Computed properties of Sn2Cd3Se2Te3 (R-3m)

This crystal was built from Sn2Ge3Se2Te3 (R-3m; itself made from GeTe by substitution) by replacing Ge by Cd.

Method
We optimised the atoms and lattice with plane-wave r2SCAN in VASP, keeping the symmetry. For comparison we relaxed it with PBEsol (VASP) and the machine-learned potential PET-OMat-S.

Computing times, on virtual CPUs of a shared Intel Xeon server
Method | k-points | One run
r2SCAN (VASP) | 9×9×9 | 3.6 min on 8 CPUs
PBEsol (VASP) | 9×9×9 | 1.8 min on 8 CPUs
HSE06 (VASP) | 5×5×5 | 2.8 h on 16 CPUs
PET-OMat-S | n/a | under 1 s on 1 CPU
One run is the wall time to compute the 10-atom cell from scratch, at fixed geometry with those k-points, plus any analysis of its bands, orbitals and charges, which differs between methods.

A machine-learned potential finds that this structure, once disturbed, distorts and gains at least 29 meV per atom. The density of states is a broadened average over interpolated bands, and can be 20% or more from the value at the Fermi level itself.

Structure
data_Sn2Cd3Se2Te3
_symmetry_space_group_name_H-M 'R-3m'
_symmetry_Int_Tables_number 166
_cell_length_a 4.266
_cell_length_b 4.266
_cell_length_c 52.493
_cell_angle_alpha 90
_cell_angle_beta 90
_cell_angle_gamma 120
loop_
_atom_site_label
_atom_site_fract_x
_atom_site_fract_y
_atom_site_fract_z
Cd1 0 0 0.3923
Cd2 0 0 0
Se1 0 0 0.3033
Sn1 0 0 0.2038
Te1 0 0 0.0932
Te2 0 0 0.5

Properties
Formation energy (eV/atom): r2SCAN gives −0.417, PBEsol gives −0.338, PET-OMat-S gives −0.350
Volume per atom (Å³): r2SCAN gives 27.58, PBEsol gives 26.60, PET-OMat-S gives 28.15
Density of states at E_F (states/eV per atom): r2SCAN gives 0.16, PBEsol gives 0.21

It has no band gap in r2SCAN, and the states at the Fermi level are mainly Te p and Sn s.

Stability
At 0 K, PET-OMat-S finds a vibration that is very soft or unstable.